Relaxed structures: V5W4

In V5W4, one V atom in 15 (8-fold site) was replaced by Ti, Mn or Mo. All runs used one cell of 27 atoms, in which the atoms and the lattice relaxed.

V5W4 (I4/mmm), relaxed in HSE06:
{"group": "I4/mmm", "cell": {"a": 9.148, "c": 3.061}, "sites": [["V", "2a", 0, 0, 0], ["V", "8i", 0, 0.3379, 0], ["W", "8h", 0.1662, 0.1662, 0.5]]}

V5W4 (I4/mmm), relaxed in HSEsol:
{"group": "I4/mmm", "cell": {"a": 9.084, "c": 3.04}, "sites": [["V", "2a", 0, 0, 0], ["V", "8i", 0, 0.3381, 0], ["W", "8h", 0.1661, 0.1661, 0.5]]}

Ti substituting for V (8-fold site) in V5W4 (I4/mmm), 1 in 15, relaxed in r2SCAN:
{"group": "I4/mmm", "cell": {"a": 9.206, "c": 9.246}, "sites": [["Ti", "2a", 0, 0, 0], ["V", "4e", 0, 0, 0.3336], ["V", "8i", 0, 0.3356, 0], ["V", "16n", 0, 0.3367, 0.3335], ["W", "8h", 0.1662, 0.1662, 0.5], ["W", "16m", 0.1685, 0.1685, 0.1685]]}

Ti substituting for V (8-fold site) in V5W4 (I4/mmm), 1 in 15, relaxed in PBEsol:
{"group": "I4/mmm", "cell": {"a": 9.146, "c": 9.182}, "sites": [["Ti", "2a", 0, 0, 0], ["V", "4e", 0, 0, 0.3339], ["V", "8i", 0, 0.3365, 0], ["V", "16n", 0, 0.337, 0.3335], ["W", "8h", 0.166, 0.166, 0.5], ["W", "16m", 0.1679, 0.1679, 0.1683]]}

Ti substituting for V (8-fold site) in V5W4 (I4/mmm), 1 in 15, relaxed in HSE06:
{"group": "I4/mmm", "cell": {"a": 9.175, "c": 9.212}, "sites": [["Ti", "2a", 0, 0, 0], ["V", "4e", 0, 0, 0.3332], ["V", "8i", 0, 0.3359, 0], ["V", "16n", 0, 0.3388, 0.3335], ["W", "8h", 0.1659, 0.1659, 0.5], ["W", "16m", 0.1687, 0.1687, 0.1688]]}

Mn substituting for V (8-fold site) in V5W4 (I4/mmm), 1 in 15, relaxed in r2SCAN:
{"group": "I4/mmm", "cell": {"a": 9.159, "c": 9.188}, "sites": [["Mn", "2a", 0, 0, 0], ["V", "4e", 0, 0, 0.3332], ["V", "8i", 0, 0.3362, 0], ["V", "16n", 0, 0.3359, 0.333], ["W", "8h", 0.1665, 0.1665, 0.5], ["W", "16m", 0.1649, 0.1649, 0.1653]]}

Mn substituting for V (8-fold site) in V5W4 (I4/mmm), 1 in 15, relaxed in PBEsol:
{"group": "I4/mmm", "cell": {"a": 9.106, "c": 9.13}, "sites": [["Mn", "2a", 0, 0, 0], ["V", "4e", 0, 0, 0.333], ["V", "8i", 0, 0.3363, 0], ["V", "16n", 0, 0.3364, 0.333], ["W", "8h", 0.1662, 0.1662, 0.5], ["W", "16m", 0.1648, 0.1648, 0.1655]]}

Mn substituting for V (8-fold site) in V5W4 (I4/mmm), 1 in 15, relaxed in HSE06:
{"group": "I4/mmm", "cell": {"a": 9.124, "c": 9.159}, "sites": [["Mn", "2a", 0, 0, 0], ["V", "4e", 0, 0, 0.3335], ["V", "8i", 0, 0.3377, 0], ["V", "16n", 0, 0.3371, 0.333], ["W", "8h", 0.1663, 0.1663, 0.5], ["W", "16m", 0.1643, 0.1643, 0.165]]}

Mo substituting for V (8-fold site) in V5W4 (I4/mmm), 1 in 15, relaxed in r2SCAN:
{"group": "I4/mmm", "cell": {"a": 9.205, "c": 9.237}, "sites": [["Mo", "2a", 0, 0, 0], ["V", "4e", 0, 0, 0.335], ["V", "8i", 0, 0.3388, 0], ["V", "16n", 0, 0.3361, 0.3333], ["W", "8h", 0.1663, 0.1663, 0.5], ["W", "16m", 0.1673, 0.1673, 0.1676]]}

Mo substituting for V (8-fold site) in V5W4 (I4/mmm), 1 in 15, relaxed in PBEsol:
{"group": "I4/mmm", "cell": {"a": 9.15, "c": 9.178}, "sites": [["Mo", "2a", 0, 0, 0], ["V", "4e", 0, 0, 0.3348], ["V", "8i", 0, 0.3387, 0], ["V", "16n", 0, 0.3366, 0.3334], ["W", "8h", 0.166, 0.166, 0.5], ["W", "16m", 0.1671, 0.1671, 0.1676]]}

Mo substituting for V (8-fold site) in V5W4 (I4/mmm), 1 in 15, relaxed in HSE06:
{"group": "I4/mmm", "cell": {"a": 9.172, "c": 9.2}, "sites": [["Mo", "2a", 0, 0, 0], ["V", "4e", 0, 0, 0.3351], ["V", "8i", 0, 0.3405, 0], ["V", "16n", 0, 0.3375, 0.3333], ["W", "8h", 0.166, 0.166, 0.5], ["W", "16m", 0.1672, 0.1672, 0.1678]]}

Mo substituting for V (8-fold site) in V5W4 (I4/mmm), 1 in 15, relaxed in HSEsol:
{"group": "I4/mmm", "cell": {"a": 9.11, "c": 9.135}, "sites": [["Mo", "2a", 0, 0, 0], ["V", "4e", 0, 0, 0.335], ["V", "8i", 0, 0.3406, 0], ["V", "16n", 0, 0.3377, 0.3333], ["W", "8h", 0.1659, 0.1659, 0.5], ["W", "16m", 0.1671, 0.1671, 0.1678]]}
